Relaxed structures: MoO3

In MoO3, one Mo atom in 8 was replaced by P or Y. All runs used one cell of 32 atoms, in which the atoms and the lattice relaxed.

P substituting for Mo in MoO3 (P21/m), 1 in 8, spin-polarized, relaxed in r2SCAN+rVV10:
32
Lattice="0.0118 -7.2258 0.0714 2.1794 -3.7035 7.3268 -7.7701 3.6262 0.0225" pbc="T T T"
O 0.085 -5.78 0.785
O 0.127 -3.142 0.907
O -3.873 -2.637 1.018
O -3.898 0.931 0.993
O -5.936 -4.446 1.247
O -1.771 -0.831 1.238
Mo 0.179 -1.291 1.433
P -7.155 -0.947 1.551
Mo -3.56 -0.856 1.567
O -5.662 -0.847 1.573
Mo -3.68 -4.468 1.681
O -1.992 -4.436 1.747
O 0.098 -4.553 3
O 0.121 -1.248 3.101
O -3.562 -0.885 3.228
O -4.106 -4.499 3.304
O -5.818 -2.412 4.083
O -1.817 -2.798 4.237
O -5.78 0.433 4.235
O -1.759 -6.374 4.255
Mo -5.864 -2.74 5.717
O -5.547 -4.555 5.803
Mo -5.868 -6.404 5.93
Mo -1.958 -6.389 5.912
Mo -1.989 -2.766 5.893
O -3.693 -6.42 6.092
O 0.199 -6.404 6.11
O 0.164 -2.755 6.129
O -3.737 -2.73 6.068
O -1.704 -4.57 6.491
O -1.67 -8.187 6.554
O -5.613 -0.994 6.598

P substituting for Mo in MoO3 (P21/m), 1 in 8, spin-polarized, relaxed in rVV10:
32
Lattice="0.0141 -7.3079 0.0742 2.2192 -3.7482 7.4176 -7.8715 3.6696 0.0106" pbc="T T T"
O 0.089 -5.848 0.827
O 0.133 -3.168 0.961
O -3.927 -2.668 1.033
O -3.944 0.942 1.006
O -6.004 -4.502 1.269
O -1.796 -0.85 1.254
Mo 0.182 -1.303 1.469
P -7.248 -0.966 1.62
O -5.734 -0.861 1.58
Mo -3.605 -0.867 1.584
Mo -3.742 -4.52 1.707
O -2.032 -4.479 1.736
O 0.119 -4.625 3.076
O 0.116 -1.244 3.159
O -3.61 -0.89 3.269
O -4.14 -4.551 3.361
O -5.849 -2.452 4.117
O -1.792 -6.448 4.27
O -1.833 -2.832 4.255
O -5.848 0.453 4.266
Mo -5.927 -2.767 5.774
O -5.616 -4.605 5.886
Mo -2.002 -2.799 5.934
Mo -5.93 -6.476 5.99
Mo -1.975 -6.461 5.951
O 0.208 -6.47 6.147
O -3.769 -2.766 6.123
O -3.733 -6.49 6.152
O 0.179 -2.791 6.195
O -1.715 -4.625 6.542
O -1.679 -8.28 6.593
O -5.672 -1.003 6.668

Y substituting for Mo in MoO3 (P21/m), 1 in 8, spin-polarized, relaxed in r2SCAN+rVV10:
32
Lattice="0 -7.3774 0 1.9778 -3.6887 6.7873 -7.9149 3.6887 0.3006" pbc="T T T"
O 0.125 -6.485 0.711
O 0.125 -2.736 0.711
O -3.954 -2.761 1.036
O -3.954 0.917 1.036
O -1.865 -0.922 1.205
O -5.786 -4.611 1.346
O -5.609 -0.922 1.264
O -1.981 -4.611 1.5
Mo -3.72 -4.611 1.636
Mo -3.573 -0.922 1.583
Mo -7.538 2.767 1.55
Y 0.296 -4.611 1.884
O 0.158 -8.3 2.923
O -3.978 -4.611 3.29
O -3.663 -0.922 3.257
O -1.891 -6.371 3.893
O -1.891 -2.851 3.893
O -6.392 -2.363 3.958
O -6.392 0.518 3.958
O -0.349 -4.611 4.055
Mo -2.291 -6.452 5.538
Mo -2.291 -2.77 5.538
O -4.016 -6.483 5.555
Mo -6.296 -6.449 5.643
Mo -6.296 -2.773 5.643
O -4.016 -2.739 5.555
O -5.865 -4.611 5.731
O -0.035 -6.584 5.79
O -0.035 -2.638 5.79
O -2.005 -8.3 6.04
O -1.977 -4.611 6.046
O -5.952 -0.922 6.147

Y substituting for Mo in MoO3 (P21/m), 1 in 8, spin-polarized, relaxed in rVV10:
32
Lattice="0 -7.4629 0 2.0064 -3.7314 6.947 -7.9541 3.7314 0.2858" pbc="T T T"
O 0.12 -6.559 0.736
O 0.12 -2.77 0.736
O -3.974 -2.799 1.064
O -3.974 0.933 1.064
O -1.888 -0.933 1.22
O -5.623 -0.933 1.309
Mo 0.349 -0.933 1.286
O -5.82 -4.664 1.365
O -1.992 -4.664 1.528
Mo -3.621 -0.933 1.635
Mo -3.756 -4.664 1.684
Y 0.309 -4.664 1.914
O 0.151 -8.396 2.982
O -3.663 -0.933 3.332
O -3.997 -4.664 3.362
O -1.886 -6.45 3.976
O -1.886 -2.879 3.976
O -6.401 -2.407 4.037
O -6.401 0.542 4.037
O -0.348 -4.664 4.077
O -4.017 -6.557 5.673
Mo -6.294 -6.529 5.746
Mo -2.266 -6.524 5.65
Mo -6.294 -2.8 5.746
O -4.017 -2.772 5.673
Mo -2.266 -2.804 5.65
O -5.883 -4.664 5.83
O -0.017 -6.646 5.923
O -0.017 -2.682 5.923
O -1.991 -8.396 6.156
O -1.974 -4.664 6.17
O -5.95 -0.933 6.265
